Relaxed structures: ScZrRuCo

Films of ScZrRuCo with (110) faces were cut to different thicknesses. Each has the bulk's composition, and bare surfaces. The in-plane lattice was held at the bulk's, and all atoms relaxed.

ScZrRuCo (F-43m), relaxed in PBEsol:
{"group": "F-43m", "cell": {"a": 6.317}, "sites": [["Co", "4c", 0.25, 0.25, 0.25], ["Ru", "4d", 0.25, 0.25, 0.75], ["Sc", "4a", 0, 0, 0], ["Zr", "4b", 0, 0, 0.5]]}

ScZrRuCo (F-43m), relaxed in r2SCAN+rVV10:
{"group": "F-43m", "cell": {"a": 6.353}, "sites": [["Co", "4c", 0.25, 0.25, 0.25], ["Ru", "4d", 0.25, 0.25, 0.75], ["Sc", "4a", 0, 0, 0], ["Zr", "4b", 0, 0, 0.5]]}

The (110) surface of ScZrRuCo (F-43m), 4.5 Å film, relaxed in r2SCAN:
8
Lattice="6.3726 0 0 0 4.5061 0 0 0 15.2336" pbc="T T F"
Sc 3.204 2.253 6.378
Zr 6.352 2.253 6.552
Ru 1.55 0 6.695
Co 4.826 0 6.782
Co 1.64 2.253 8.452
Ru 4.736 2.253 8.538
Zr 3.166 0 8.682
Sc 0.018 0 8.855

The (110) surface of ScZrRuCo (F-43m), 4.5 Å film, relaxed in PBEsol:
8
Lattice="6.3171 0 0 0 4.4669 0 0 0 15.2336" pbc="T T F"
Sc 3.172 2.233 6.377
Zr 6.3 2.233 6.557
Ru 1.525 0 6.703
Co 4.795 0 6.796
Co 1.637 2.233 8.438
Ru 4.684 2.233 8.53
Zr 3.141 0 8.676
Sc 0.014 0 8.856

The (110) surface of ScZrRuCo (F-43m), 4.5 Å film, relaxed in r2SCAN+rVV10:
8
Lattice="6.3531 0 0 0 4.4923 0 0 0 15.2336" pbc="T T F"
Sc 3.194 2.246 6.373
Zr 6.333 2.246 6.548
Ru 1.545 0 6.697
Co 4.811 0 6.783
Co 1.634 2.246 8.451
Ru 4.722 2.246 8.537
Zr 3.156 0 8.685
Sc 0.017 0 8.861

The (110) surface of ScZrRuCo (F-43m), 6.7 Å film, relaxed in r2SCAN:
12
Lattice="6.3726 0 0 0 4.5061 0 0 0 17.4671" pbc="T T F"
Sc 3.195 2.253 6.391
Zr 6.371 2.253 6.524
Ru 1.568 0 6.606
Co 4.806 0 6.696
Sc 0.009 0 8.734
Zr 3.17 0 8.734
Co 1.585 2.253 8.734
Ru 4.779 2.253 8.734
Co 4.806 0 10.771
Ru 1.568 0 10.861
Zr 6.371 2.253 10.943
Sc 3.195 2.253 11.076

The (110) surface of ScZrRuCo (F-43m), 6.7 Å film, relaxed in PBEsol:
12
Lattice="6.3171 0 0 0 4.4669 0 0 0 17.4671" pbc="T T F"
Sc 3.166 2.233 6.4
Zr 0.003 2.233 6.544
Ru 1.556 0 6.619
Co 4.762 0 6.715
Sc 0.009 0 8.734
Zr 3.141 0 8.734
Co 1.569 2.233 8.734
Ru 4.733 2.233 8.734
Ru 1.556 0 10.848
Co 4.762 0 10.752
Zr 0.003 2.233 10.923
Sc 3.166 2.233 11.067

The (110) surface of ScZrRuCo (F-43m), 6.7 Å film, relaxed in r2SCAN+rVV10:
12
Lattice="6.3531 0 0 0 4.4923 0 0 0 17.4671" pbc="T T F"
Sc 3.185 2.246 6.389
Zr 6.351 2.246 6.523
Ru 1.565 0 6.61
Co 4.79 0 6.699
Sc 0.008 0 8.734
Zr 3.161 0 8.734
Co 1.58 2.246 8.734
Ru 4.765 2.246 8.734
Co 4.79 0 10.768
Ru 1.565 0 10.857
Zr 6.351 2.246 10.944
Sc 3.185 2.246 11.078

The (110) surface of ScZrRuCo (F-43m), 8.9 Å film, relaxed in r2SCAN:
16
Lattice="6.3726 0 0 0 4.5061 0 0 0 19.7007" pbc="T T F"
Sc 3.197 2.253 6.364
Zr 6.355 2.253 6.511
Ru 1.563 0 6.633
Co 4.813 0 6.712
Zr 3.184 0 8.679
Co 1.584 2.253 8.685
Ru 4.788 2.253 8.696
Sc 0.005 0 8.76
Sc 3.192 2.253 10.941
Ru 1.602 0 11.005
Co 4.77 0 11.016
Zr 6.371 2.253 11.022
Co 1.627 2.253 12.989
Ru 4.749 2.253 13.067
Zr 3.169 0 13.19
Sc 0.011 0 13.337

The (110) surface of ScZrRuCo (F-43m), 8.9 Å film, relaxed in PBEsol:
16
Lattice="6.3171 0 0 0 4.4669 0 0 0 19.7007" pbc="T T F"
Sc 3.168 2.233 6.385
Zr 6.308 2.233 6.539
Ru 1.549 0 6.653
Co 4.773 0 6.74
Zr 3.153 0 8.688
Co 1.567 2.233 8.687
Ru 4.746 2.233 8.702
Sc 0.005 0 8.77
Sc 3.163 2.233 10.93
Ru 1.587 0 10.999
Co 4.726 0 11.014
Zr 6.312 2.233 11.013
Co 1.614 2.233 12.961
Ru 4.707 2.233 13.048
Zr 3.15 0 13.162
Sc 0.009 0 13.316

The (110) surface of ScZrRuCo (F-43m), 8.9 Å film, relaxed in r2SCAN+rVV10:
16
Lattice="6.3531 0 0 0 4.4923 0 0 0 19.7007" pbc="T T F"
Sc 3.188 2.246 6.365
Zr 6.336 2.246 6.512
Ru 1.558 0 6.64
Co 4.799 0 6.718
Zr 3.175 0 8.684
Co 1.579 2.246 8.689
Ru 4.774 2.246 8.7
Sc 0.005 0 8.763
Sc 3.182 2.246 10.937
Ru 1.597 0 11.001
Co 4.755 0 11.012
Zr 6.351 2.246 11.017
Co 1.622 2.246 12.982
Ru 4.735 2.246 13.06
Zr 3.159 0 13.189
Sc 0.011 0 13.336

The (110) surface of ScZrRuCo (F-43m), 11.2 Å film, relaxed in r2SCAN:
20
Lattice="6.3726 0 0 0 4.5061 0 0 0 21.9342" pbc="T T F"
Sc 3.196 2.253 6.35
Zr 6.36 2.253 6.489
Ru 1.565 0 6.633
Co 4.809 0 6.713
Sc 0.001 0 8.737
Zr 3.184 0 8.676
Co 1.583 2.253 8.701
Ru 4.784 2.253 8.706
Ru 1.603 0 10.967
Co 4.776 0 10.967
Zr 0.003 2.253 10.967
Sc 3.194 2.253 10.967
Sc 0.001 0 13.197
Co 1.583 2.253 13.233
Ru 4.784 2.253 13.228
Zr 3.184 0 13.258
Co 4.809 0 15.221
Ru 1.565 0 15.301
Zr 6.36 2.253 15.445
Sc 3.196 2.253 15.584

The (110) surface of ScZrRuCo (F-43m), 11.2 Å film, relaxed in PBEsol:
20
Lattice="6.3171 0 0 0 4.4669 0 0 0 21.9342" pbc="T T F"
Sc 3.166 2.233 6.384
Zr 6.31 2.233 6.528
Ru 1.55 0 6.662
Co 4.769 0 6.751
Zr 3.155 0 8.696
Co 1.568 2.233 8.713
Ru 4.741 2.233 8.721
Sc 0.002 0 8.758
Ru 1.59 0 10.967
Co 4.733 0 10.967
Zr 0.002 2.233 10.967
Sc 3.167 2.233 10.967
Sc 0.002 0 13.176
Zr 3.155 0 13.238
Co 1.568 2.233 13.221
Ru 4.741 2.233 13.213
Co 4.769 0 15.184
Ru 1.55 0 15.272
Zr 6.31 2.233 15.407
Sc 3.166 2.233 15.55

The (110) surface of ScZrRuCo (F-43m), 11.2 Å film, relaxed in r2SCAN+rVV10:
20
Lattice="6.3531 0 0 0 4.4923 0 0 0 21.9342" pbc="T T F"
Sc 3.187 2.246 6.354
Zr 6.34 2.246 6.493
Ru 1.559 0 6.643
Co 4.795 0 6.722
Sc 0.001 0 8.744
Zr 3.175 0 8.684
Co 1.579 2.246 8.709
Ru 4.769 2.246 8.713
Ru 1.598 0 10.967
Co 4.761 0 10.967
Zr 0.002 2.246 10.967
Sc 3.184 2.246 10.967
Sc 0.001 0 13.19
Co 1.579 2.246 13.226
Ru 4.769 2.246 13.221
Zr 3.175 0 13.251
Co 4.795 0 15.212
Ru 1.559 0 15.291
Zr 6.34 2.246 15.441
Sc 3.187 2.246 15.58
